Relaxed structures: Sn5ZnO6

In Sn5ZnO6, every Zn atom was replaced by Mg or Cd. Each began in the structure of Sn5ZnO6, and the atoms and the lattice relaxed within its symmetry.

Sn5CdO6 (P4mm), held on the lattice of Sn5ZnO6, relaxed in rev-vdW-DF2 (VASP):
{"group": "P4mm", "cell": {"a": 3.863, "c": 14.283}, "sites": [["Cd", "1b", 0.5, 0.5, 0.927], ["O", "2c", 0, 0.5, 0.001], ["O", "2c", 0, 0.5, 0.3341], ["O", "2c", 0, 0.5, 0.6685], ["Sn", "1a", 0, 0, 0.0742], ["Sn", "1a", 0, 0, 0.4113], ["Sn", "1a", 0, 0, 0.7469], ["Sn", "1b", 0.5, 0.5, 0.2493], ["Sn", "1b", 0.5, 0.5, 0.5843]]}
